Relaxed structures: Ni2AuSn4

In Ni2AuSn4, one Au atom in 4 was replaced by Pd or In. All runs used one cell of 28 atoms, in which the atoms and the lattice relaxed.

Ni2AuSn4 (R-3m), relaxed in HSE12:
{"group": "R-3m", "cell": {"a": 4.207, "c": 26.576}, "sites": [["Au", "3a", 0, 0, 0], ["Ni", "6c", 0, 0, 0.0998], ["Sn", "6c", 0, 0, 0.2002], ["Sn", "6c", 0, 0, 0.3894]]}

Pd substituting for Au in Ni2AuSn4 (R-3m), 1 in 4, relaxed in r2SCAN:
{"group": "R-3m", "cell": {"a": 8.427, "c": 26.672}, "sites": [["Au", "9e", 0, 0.5, 0], ["Ni", "6c", 0, 0, 0.101], ["Ni", "18h", 0.0006, 0.5003, 0.0989], ["Pd", "3a", 0, 0, 0], ["Sn", "6c", 0, 0, 0.202], ["Sn", "6c", 0, 0, 0.3888], ["Sn", "18h", 0.0005, 0.5002, 0.8002], ["Sn", "18h", 0.0092, 0.5046, 0.6124]]}

Pd substituting for Au in Ni2AuSn4 (R-3m), 1 in 4, relaxed in PBEsol:
{"group": "R-3m", "cell": {"a": 8.386, "c": 26.554}, "sites": [["Au", "9e", 0, 0.5, 0], ["Ni", "6c", 0, 0, 0.1007], ["Ni", "18h", 0.0006, 0.5003, 0.0987], ["Pd", "3a", 0, 0, 0], ["Sn", "6c", 0, 0, 0.2021], ["Sn", "6c", 0, 0, 0.3883], ["Sn", "18h", 0.0005, 0.5003, 0.8001], ["Sn", "18h", 0.0092, 0.5046, 0.613]]}

Pd substituting for Au in Ni2AuSn4 (R-3m), 1 in 4, relaxed in HSE06:
{"group": "R-3m", "cell": {"a": 8.392, "c": 26.709}, "sites": [["Au", "9e", 0, 0.5, 0], ["Ni", "6c", 0, 0, 0.1013], ["Ni", "18h", 0.0008, 0.5004, 0.0991], ["Pd", "3a", 0, 0, 0], ["Sn", "6c", 0, 0, 0.202], ["Sn", "6c", 0, 0, 0.3888], ["Sn", "18h", 0.0005, 0.5003, 0.8004], ["Sn", "18h", 0.0096, 0.5048, 0.6125]]}

Pd substituting for Au in Ni2AuSn4 (R-3m), 1 in 4, relaxed in HSE12:
{"group": "R-3m", "cell": {"a": 8.367, "c": 26.651}, "sites": [["Au", "9e", 0, 0.5, 0], ["Ni", "6c", 0, 0, 0.1014], ["Ni", "18h", 0.0009, 0.5004, 0.0992], ["Pd", "3a", 0, 0, 0], ["Sn", "6c", 0, 0, 0.2019], ["Sn", "6c", 0, 0, 0.389], ["Sn", "18h", 0.0006, 0.5003, 0.8005], ["Sn", "18h", 0.0096, 0.5048, 0.6123]]}

In substituting for Au in Ni2AuSn4 (R-3m), 1 in 4, relaxed in r2SCAN:
{"group": "R-3m", "cell": {"a": 8.547, "c": 26.62}, "sites": [["Au", "9e", 0, 0.5, 0], ["In", "3a", 0, 0, 0], ["Ni", "6c", 0, 0, 0.0971], ["Ni", "18h", 0.0016, 0.5008, 0.8991], ["Sn", "6c", 0, 0, 0.1976], ["Sn", "6c", 0, 0, 0.3896], ["Sn", "18h", 0.0015, 0.5008, 0.2016], ["Sn", "18h", 0.0143, 0.5072, 0.3922]]}

In substituting for Au in Ni2AuSn4 (R-3m), 1 in 4, relaxed in PBEsol:
{"group": "R-3m", "cell": {"a": 8.509, "c": 26.481}, "sites": [["Au", "9e", 0, 0.5, 0], ["In", "3a", 0, 0, 0], ["Ni", "6c", 0, 0, 0.097], ["Ni", "18h", 0.0015, 0.5008, 0.8993], ["Sn", "6c", 0, 0, 0.1976], ["Sn", "6c", 0, 0, 0.3889], ["Sn", "18h", 0.0016, 0.5008, 0.2017], ["Sn", "18h", 0.0146, 0.5073, 0.3916]]}

In substituting for Au in Ni2AuSn4 (R-3m), 1 in 4, relaxed in HSE06:
{"group": "R-3m", "cell": {"a": 8.51, "c": 26.677}, "sites": [["Au", "9e", 0, 0.5, 0], ["In", "3a", 0, 0, 0], ["Ni", "6c", 0, 0, 0.0969], ["Ni", "18h", 0.002, 0.501, 0.8988], ["Sn", "6c", 0, 0, 0.1972], ["Sn", "6c", 0, 0, 0.3897], ["Sn", "18h", 0.0016, 0.5008, 0.2016], ["Sn", "18h", 0.0151, 0.5076, 0.3922]]}

In substituting for Au in Ni2AuSn4 (R-3m), 1 in 4, relaxed in HSE12:
{"group": "R-3m", "cell": {"a": 8.484, "c": 26.629}, "sites": [["Au", "9e", 0, 0.5, 0], ["In", "3a", 0, 0, 0], ["Ni", "6c", 0, 0, 0.0969], ["Ni", "18h", 0.0021, 0.5011, 0.8986], ["Sn", "6c", 0, 0, 0.1971], ["Sn", "6c", 0, 0, 0.39], ["Sn", "18h", 0.0015, 0.5008, 0.2016], ["Sn", "18h", 0.0151, 0.5076, 0.3924]]}
